TaW2Mo4N7 (P-6m2)

This crystal was built from TaW2Mo4P7 (P-6m2; itself made from MoP by substitution) by replacing P by N.

VASP relaxed the cell in PBE, with PBE PAW potentials (N, Mo_sv, Ta_pv, W_sv), a 520 eV cutoff, Gaussian smearing of 0.1 eV. A copy was also relaxed with the machine-learned potential PET-MAD-S 1.6.

Computing times, on virtual CPUs of a shared server
Method | k-points | One run
PBE (VASP) | 12×12×2 | 3.2 min on 2 CPUs
SCAN (VASP) | 12×12×2 | 6.7 min on 16 CPUs
PET-MAD-S 1.6 | n/a | under 1 s on 1 CPU
One run is the wall time to compute the 14-atom cell from scratch, at fixed geometry with those k-points, plus any analysis of its bands, orbitals and charges, which differs between methods.

The density of states is a broadened average over interpolated bands, and can be 20% or more from the value at the Fermi level itself.

Method | Formation energy (eV/atom) | Volume per atom (Å³) | Bulk modulus (GPa) | Density of states within 0.4 eV of E_F (states/eV per atom)
PBE | −0.377 | 10.37 | n/a | 0.51
PET-MAD-S 1.6 | −0.487 | 10.21 | 288 | n/a

It has no band gap in PBE, and the states at the Fermi level are mainly Mo d.

At 0 K, PET-MAD-S 1.6 finds no imaginary vibration in a supercell of 56 atoms.

The crystal is hexagonal (P-6m2). Its primitive cell in fractional coordinates:
a, b, c = 2.887, 2.887, 20.107 Å; α, β, γ = 90°, 90°, 120°
N 0.3333 0.6667 0
N 0.3333 0.6667 0.1408
N 0.3333 0.6667 0.2874
N 0.3333 0.6667 0.4272
N 0.3333 0.6667 0.5728
N 0.3333 0.6667 0.7126
N 0.3333 0.6667 0.8592
Mo 0 0 0.9292
Mo 0 0 0.0708
Mo 0 0 0.2117
Mo 0 0 0.7883
Ta 0 0 0.5
W 0 0 0.3553
W 0 0 0.6447